Relaxed structures: PbCd3S4

The Cd and Pb atoms of PbCd3S4 were arranged in different patterns on the sites that they share. All patterns used one cell of 16 atoms with 8 of these sites, and the atoms and the lattice relaxed.

PbCd3S4 (Cm), relaxed in HSE06 (VASP):
{"group": "Cm", "cell": {"a": 14.331, "b": 8.397, "c": 9.91, "beta": 132.55}, "sites": [["Cd", "2a", 0.3559, 0.5, 0.1735], ["Cd", "2a", 0.3965, 0.5, 0.8051], ["Cd", "4b", 0.0806, 0.2501, 0.6667], ["Cd", "4b", 0.1688, 0.2525, 0.3297], ["Pb", "2a", 0.3266, 0, 0.1955], ["Pb", "2a", 0.4221, 0, 0.8568], ["S", "2a", 0.1014, 0, 0.1397], ["S", "2a", 0.1816, 0.5, 0.1908], ["S", "2a", 0.2083, 0, 0.8368], ["S", "2a", 0.2229, 0.5, 0.8234], ["S", "4b", 0.3923, 0.2504, 0.6501], ["S", "4b", 0.4966, 0.2558, 0.3428]]}

PbCd3S4 (Cm), relaxed in PBEsol (VASP):
{"group": "Cm", "cell": {"a": 14.25, "b": 8.257, "c": 9.661, "beta": 132.15}, "sites": [["Cd", "2a", 0.3611, 0.5, 0.1743], ["Cd", "2a", 0.3908, 0.5, 0.7948], ["Cd", "4b", 0.0806, 0.2501, 0.6694], ["Cd", "4b", 0.169, 0.2526, 0.3266], ["Pb", "2a", 0.3277, 0, 0.2091], ["Pb", "2a", 0.4237, 0, 0.8682], ["S", "2a", 0.0947, 0, 0.1307], ["S", "2a", 0.1862, 0.5, 0.189], ["S", "2a", 0.2082, 0, 0.8433], ["S", "2a", 0.2224, 0.5, 0.8203], ["S", "4b", 0.391, 0.2448, 0.6476], ["S", "4b", 0.4981, 0.2526, 0.3415]]}

PbCd3S4 (Cm), relaxed in r2SCAN (VASP):
{"group": "Cm", "cell": {"a": 14.406, "b": 8.318, "c": 9.735, "beta": 132.13}, "sites": [["Cd", "2a", 0.3611, 0.5, 0.174], ["Cd", "2a", 0.3916, 0.5, 0.7952], ["Cd", "4b", 0.0802, 0.2508, 0.6692], ["Cd", "4b", 0.1688, 0.2523, 0.3271], ["Pb", "2a", 0.3273, 0, 0.2075], ["Pb", "2a", 0.4243, 0, 0.87], ["S", "2a", 0.0952, 0, 0.1305], ["S", "2a", 0.187, 0.5, 0.1902], ["S", "2a", 0.2068, 0, 0.8421], ["S", "2a", 0.2228, 0.5, 0.8197], ["S", "4b", 0.3911, 0.243, 0.6482], ["S", "4b", 0.4978, 0.2521, 0.3408]]}

PbCd3S4 (Cc), relaxed in PBEsol (VASP):
{"group": "Cc", "cell": {"a": 8.227, "b": 14.297, "c": 8.021, "beta": 119.74}, "sites": [["Cd", "4a", 0.1078, 0.4491, 0.4582], ["Cd", "4a", 0.138, 0.0575, 0.0178], ["Cd", "4a", 0.3638, 0.205, 0.5068], ["Pb", "4a", 0.3992, 0.3395, 0.048], ["S", "4a", 0.0431, 0.2785, 0.3756], ["S", "4a", 0.0992, 0.2292, 0.9271], ["S", "4a", 0.2971, 0.4903, 0.2986], ["S", "4a", 0.3058, 0.0358, 0.3759]]}

PbCd3S4 (Cc), relaxed in r2SCAN (VASP):
{"group": "Cc", "cell": {"a": 8.295, "b": 14.422, "c": 8.19, "beta": 120.33}, "sites": [["Cd", "4a", 0.1066, 0.4524, 0.4593], ["Cd", "4a", 0.133, 0.058, 0.0149], ["Cd", "4a", 0.363, 0.2035, 0.5034], ["Pb", "4a", 0.4111, 0.3342, 0.0492], ["S", "4a", 0.0434, 0.2816, 0.3714], ["S", "4a", 0.104, 0.2306, 0.934], ["S", "4a", 0.2945, 0.4971, 0.3043], ["S", "4a", 0.2986, 0.0352, 0.3715]]}
